Relaxed structures: Ag2Ta2S3Te3

The amount of As in Ag2Ta2S3Te3 was varied, by putting it in place of one S atom (3-fold site) in cells of 30 and 20 atoms. In each cell the atoms and the lattice relaxed.

Ag2Ta2S3Te3 (Amm2), relaxed in r2SCAN+rVV10 (VASP):
{"group": "Amm2", "cell": {"a": 8.385, "b": 3.566, "c": 14.644}, "sites": [["Ag", "4c", 0.2583, 0, 0.0109], ["S", "2b", 0.5, 0, 0.102], ["S", "4c", 0.176, 0, 0.6699], ["Ta", "2a", 0, 0, 0.2477], ["Ta", "2b", 0.5, 0, 0.7221], ["Te", "2a", 0, 0, 0.9035], ["Te", "4c", 0.3159, 0, 0.3315]]}

As substituting for S (3-fold site) in Ag2Ta2S3Te3 (Amm2), 11.1% As, relaxed in PBE (VASP):
30
Lattice="8.4289 0 -0.0037 -0.0034 5.3329 7.5347 -0.0034 -5.3329 7.5347" pbc="T T T"
Te 0.01 -0.004 1.452
Te 5.766 -1.761 2.547
Te 2.651 1.778 2.525
Te 5.759 1.778 2.536
Te 2.634 -1.797 2.619
Ta 8.4 -1.751 3.791
Ta 8.425 1.778 3.769
Ta 4.204 0.013 4.207
S 1.472 0.037 4.921
S 6.924 0.019 4.933
S 4.244 -1.753 5.986
S 4.197 1.778 5.99
Ag 2.116 -5.086 7.276
Ag 2.116 -2.024 7.276
Ag 6.231 -1.534 7.403
Ag 6.224 1.778 7.394
Ag 6.231 5.09 7.403
Ag 2.222 1.778 7.457
Te 0.007 -1.773 8.986
Te 8.416 1.778 9.015
Te 5.762 -0.017 10.082
Te 2.631 0.019 10.154
Ta 8.396 -0.027 11.326
Ta 4.201 -1.791 11.742
Ta 4.294 1.778 11.748
S 1.469 -1.815 12.456
S 6.921 -1.796 12.468
As 1.605 1.778 12.526
S 6.993 1.778 12.473
S 4.24 -0.025 13.521

As substituting for S (3-fold site) in Ag2Ta2S3Te3 (Amm2), 16.7% As, relaxed in PBE (VASP):
20
Lattice="-0.0008 7.1384 -0.0093 -0.0078 1.7744 7.4917 8.4606 -3.5702 -0.0036" pbc="T T T"
Te 0.01 3.568 1.44
Te -0.003 7.128 1.461
Te 5.78 -1.798 2.513
Te 5.782 1.788 2.53
Te 2.64 1.765 2.578
Te 2.647 5.375 2.595
Ta 8.423 -1.752 3.766
Ta 8.428 1.749 3.757
Ta 4.3 -0.001 4.181
Ta 4.222 3.565 4.184
S 6.978 -0.002 4.939
S 1.491 3.57 4.9
S 6.993 3.566 4.893
As 1.587 7.146 4.942
S 4.253 5.34 5.95
S 4.245 1.796 5.961
Ag 2.088 5.566 7.196
Ag 2.13 1.49 7.278
Ag 6.264 5.201 7.341
Ag 6.245 1.915 7.368

As substituting for S (3-fold site) in Ag2Ta2S3Te3 (Amm2), 16.7% As, relaxed in r2SCAN+rVV10 (VASP):
20
Lattice="-0.0005 7.1151 0.0009 0.0071 1.779 7.3016 8.4538 -3.5582 0.0083" pbc="T T T"
Te 0.008 3.562 1.394
Te 8.452 3.559 1.425
Te 5.772 -1.783 2.439
Te 2.643 1.772 2.48
Te 5.774 1.788 2.457
Te 2.649 5.36 2.513
Ta 8.425 -1.744 3.699
Ta 8.427 1.752 3.696
Ta 4.281 0.004 4.075
Ta 4.213 3.557 4.08
S 1.492 3.56 4.829
S 6.998 3.559 4.84
As 1.582 7.123 4.841
S 6.978 0.002 4.881
S 4.25 1.797 5.841
S 4.259 5.323 5.837
Ag 2.114 5.525 7.039
Ag 2.135 1.518 7.089
Ag 6.303 1.89 7.137
Ag 6.316 5.237 7.127
